Relaxed structures: CuBSe2

In CuBSe2, one Cu atom in 8 was replaced by Zr or Ir. All runs used one cell of 32 atoms, in which the atoms and the lattice relaxed.

Zr substituting for Cu in CuBSe2 (I-42d), 1 in 8, spin-polarized, relaxed in r2SCAN (VASP):
{"group": "I-4", "cell": {"a": 7.581, "c": 19.378}, "sites": [["B", "4e", 0, 0, 0.2493], ["B", "4f", 0, 0.5, 0.5026], ["B", "8g", 0.2441, 0.2526, 0.1219], ["Cu", "2a", 0, 0, 0], ["Cu", "2b", 0, 0, 0.5], ["Cu", "2c", 0, 0.5, 0.25], ["Cu", "8g", 0.244, 0.7495, 0.1253], ["Se", "8g", 0.022, 0.7227, 0.4399], ["Se", "8g", 0.0234, 0.7283, 0.937], ["Se", "8g", 0.0247, 0.2144, 0.6813], ["Se", "8g", 0.0261, 0.2266, 0.1882], ["Zr", "2d", 0, 0.5, 0.75]]}

Zr substituting for Cu in CuBSe2 (I-42d), 1 in 8, spin-polarized, relaxed in PBEsol (GPAW):
{"group": "I-4", "cell": {"a": 7.525, "c": 19.286}, "sites": [["B", "4e", 0, 0, 0.2487], ["B", "4f", 0, 0.5, 0.5028], ["B", "8g", 0.2436, 0.2528, 0.1218], ["Cu", "2a", 0, 0, 0], ["Cu", "2b", 0, 0, 0.5], ["Cu", "2c", 0, 0.5, 0.25], ["Cu", "8g", 0.2454, 0.7496, 0.1259], ["Se", "8g", 0.0212, 0.7232, 0.4399], ["Se", "8g", 0.0228, 0.7286, 0.9369], ["Se", "8g", 0.0252, 0.2143, 0.6817], ["Se", "8g", 0.0256, 0.2272, 0.1881], ["Zr", "2d", 0, 0.5, 0.75]]}

Ir substituting for Cu in CuBSe2 (I-42d), 1 in 8, relaxed in r2SCAN (VASP):
{"group": "I-4", "cell": {"a": 7.574, "c": 18.938}, "sites": [["B", "4e", 0, 0, 0.248], ["B", "4f", 0, 0.5, 0.0001], ["B", "8g", 0.2482, 0.7495, 0.3741], ["Cu", "2a", 0, 0, 0], ["Cu", "2b", 0, 0, 0.5], ["Cu", "2c", 0, 0.5, 0.25], ["Cu", "8g", 0.2441, 0.7476, 0.6262], ["Ir", "2d", 0, 0.5, 0.75], ["Se", "8g", 0.0225, 0.7271, 0.4367], ["Se", "8g", 0.0235, 0.2269, 0.1867], ["Se", "8g", 0.0235, 0.2225, 0.6912], ["Se", "8g", 0.0254, 0.7254, 0.9373]]}

Ir substituting for Cu in CuBSe2 (I-42d), 1 in 8, relaxed in PBEsol (GPAW):
{"group": "I-4", "cell": {"a": 7.521, "c": 18.868}, "sites": [["B", "4e", 0, 0, 0.248], ["B", "4f", 0, 0.5, 0.0002], ["B", "8g", 0.2478, 0.7495, 0.3741], ["Cu", "2a", 0, 0, 0], ["Cu", "2b", 0, 0, 0.5], ["Cu", "2c", 0, 0.5, 0.25], ["Cu", "8g", 0.2439, 0.7467, 0.6262], ["Ir", "2d", 0, 0.5, 0.75], ["Se", "8g", 0.0214, 0.7275, 0.4367], ["Se", "8g", 0.0227, 0.2274, 0.1867], ["Se", "8g", 0.0235, 0.2227, 0.691], ["Se", "8g", 0.0253, 0.7259, 0.9374]]}
